Relaxed structures: Cr3Si

A uniaxial stress strained Cr3Si along [001]. Positive strain is tensile. The atoms and the rest of the lattice relaxed, so that the only stress is the imposed one.

Cr3Si (Fm-3m), spin-polarized, relaxed in LDA (VASP) (doubtful):
{"group": "Fm-3m", "cell": {"a": 5.594}, "sites": [["Cr", "4a", 0, 0, 0], ["Cr", "8c", 0.25, 0.25, 0.25], ["Si", "4b", 0, 0, 0.5]]}

Cr3Si (Fm-3m), spin-polarized, relaxed in r2SCAN-L (VASP) (doubtful):
{"group": "Fm-3m", "cell": {"a": 5.72}, "sites": [["Cr", "4a", 0, 0, 0], ["Cr", "8c", 0.25, 0.25, 0.25], ["Si", "4b", 0, 0, 0.5]]}

Cr3Si (Fm-3m), -1.6% uniaxial strain along [001], spin-polarized, relaxed in r2SCAN (our DFT code) (doubtful):
{"group": "I4/mmm", "cell": {"a": 4.102, "c": 5.685}, "sites": [["Cr", "2a", 0, 0, 0], ["Cr", "4d", 0, 0.5, 0.25], ["Si", "2b", 0, 0, 0.5]]}

Cr3Si (Fm-3m), -1.6% uniaxial strain along [001], spin-polarized, relaxed in PBEsol (our DFT code):
{"group": "I4/mmm", "cell": {"a": 4.015, "c": 5.553}, "sites": [["Cr", "2a", 0, 0, 0], ["Cr", "4d", 0, 0.5, 0.25], ["Si", "2b", 0, 0, 0.5]]}

Cr3Si (Fm-3m), -1.6% uniaxial strain along [001], spin-polarized, relaxed in r2SCAN-L (VASP) (doubtful):
{"group": "I4/mmm", "cell": {"a": 4.066, "c": 5.629}, "sites": [["Cr", "2a", 0, 0, 0], ["Cr", "4d", 0, 0.5, 0.25], ["Si", "2b", 0, 0, 0.5]]}

Cr3Si (Fm-3m), -0.8% uniaxial strain along [001], spin-polarized, relaxed in r2SCAN (our DFT code) (doubtful):
{"group": "I4/mmm", "cell": {"a": 4.094, "c": 5.731}, "sites": [["Cr", "2a", 0, 0, 0], ["Cr", "4d", 0, 0.5, 0.25], ["Si", "2b", 0, 0, 0.5]]}

Cr3Si (Fm-3m), -0.8% uniaxial strain along [001], spin-polarized, relaxed in PBEsol (our DFT code):
{"group": "I4/mmm", "cell": {"a": 4.003, "c": 5.598}, "sites": [["Cr", "2a", 0, 0, 0], ["Cr", "4d", 0, 0.5, 0.25], ["Si", "2b", 0, 0, 0.5]]}

Cr3Si (Fm-3m), -0.8% uniaxial strain along [001], spin-polarized, relaxed in r2SCAN-L (VASP) (doubtful):
{"group": "I4/mmm", "cell": {"a": 4.055, "c": 5.675}, "sites": [["Cr", "2a", 0, 0, 0], ["Cr", "4d", 0, 0.5, 0.25], ["Si", "2b", 0, 0, 0.5]]}

Cr3Si (Fm-3m), +0.8% uniaxial strain along [001], spin-polarized, relaxed in r2SCAN (our DFT code) (doubtful):
{"group": "I4/mmm", "cell": {"a": 4.077, "c": 5.824}, "sites": [["Cr", "2a", 0, 0, 0], ["Cr", "4d", 0, 0.5, 0.25], ["Si", "2b", 0, 0, 0.5]]}

Cr3Si (Fm-3m), +0.8% uniaxial strain along [001], spin-polarized, relaxed in PBEsol (our DFT code):
{"group": "I4/mmm", "cell": {"a": 3.978, "c": 5.689}, "sites": [["Cr", "2a", 0, 0, 0], ["Cr", "4d", 0, 0.5, 0.25], ["Si", "2b", 0, 0, 0.5]]}

Cr3Si (Fm-3m), +0.8% uniaxial strain along [001], spin-polarized, relaxed in r2SCAN-L (VASP) (doubtful):
{"group": "I4/mmm", "cell": {"a": 4.036, "c": 5.766}, "sites": [["Cr", "2a", 0, 0, 0], ["Cr", "4d", 0, 0.5, 0.25], ["Si", "2b", 0, 0, 0.5]]}

Cr3Si (Fm-3m), +1.6% uniaxial strain along [001], spin-polarized, relaxed in r2SCAN (our DFT code) (doubtful):
{"group": "I4/mmm", "cell": {"a": 4.069, "c": 5.87}, "sites": [["Cr", "2a", 0, 0, 0], ["Cr", "4d", 0, 0.5, 0.25], ["Si", "2b", 0, 0, 0.5]]}

Cr3Si (Fm-3m), +1.6% uniaxial strain along [001], spin-polarized, relaxed in PBEsol (our DFT code):
{"group": "I4/mmm", "cell": {"a": 3.965, "c": 5.734}, "sites": [["Cr", "2a", 0, 0, 0], ["Cr", "4d", 0, 0.5, 0.25], ["Si", "2b", 0, 0, 0.5]]}

Cr3Si (Fm-3m), +1.6% uniaxial strain along [001], spin-polarized, relaxed in LDA (VASP) (doubtful):
{"group": "I4/mmm", "cell": {"a": 3.93, "c": 5.684}, "sites": [["Cr", "2a", 0, 0, 0], ["Cr", "4d", 0, 0.5, 0.25], ["Si", "2b", 0, 0, 0.5]]}

Cr3Si (Fm-3m), +1.6% uniaxial strain along [001], spin-polarized, relaxed in r2SCAN-L (VASP) (doubtful):
{"group": "I4/mmm", "cell": {"a": 4.025, "c": 5.812}, "sites": [["Cr", "2a", 0, 0, 0], ["Cr", "4d", 0, 0.5, 0.25], ["Si", "2b", 0, 0, 0.5]]}

Cr3Si (Fm-3m), +1.6% uniaxial strain along [001], other dimensions held, spin-polarized, relaxed in r2SCAN (our DFT code) (doubtful):
{"group": "I4/mmm", "cell": {"a": 4.085, "c": 5.87}, "sites": [["Cr", "2a", 0, 0, 0], ["Cr", "4d", 0, 0.5, 0.25], ["Si", "2b", 0, 0, 0.5]]}

Cr3Si (Fm-3m), +1.6% uniaxial strain along [001], other dimensions held, spin-polarized, relaxed in PBEsol (our DFT code):
{"group": "I4/mmm", "cell": {"a": 3.991, "c": 5.734}, "sites": [["Cr", "2a", 0, 0, 0], ["Cr", "4d", 0, 0.5, 0.25], ["Si", "2b", 0, 0, 0.5]]}

Cr3Si (Fm-3m), +1.6% uniaxial strain along [001], other dimensions held, spin-polarized, relaxed in r2SCAN-L (VASP) (doubtful):
{"group": "I4/mmm", "cell": {"a": 4.045, "c": 5.812}, "sites": [["Cr", "2a", 0, 0, 0], ["Cr", "4d", 0, 0.5, 0.25], ["Si", "2b", 0, 0, 0.5]]}
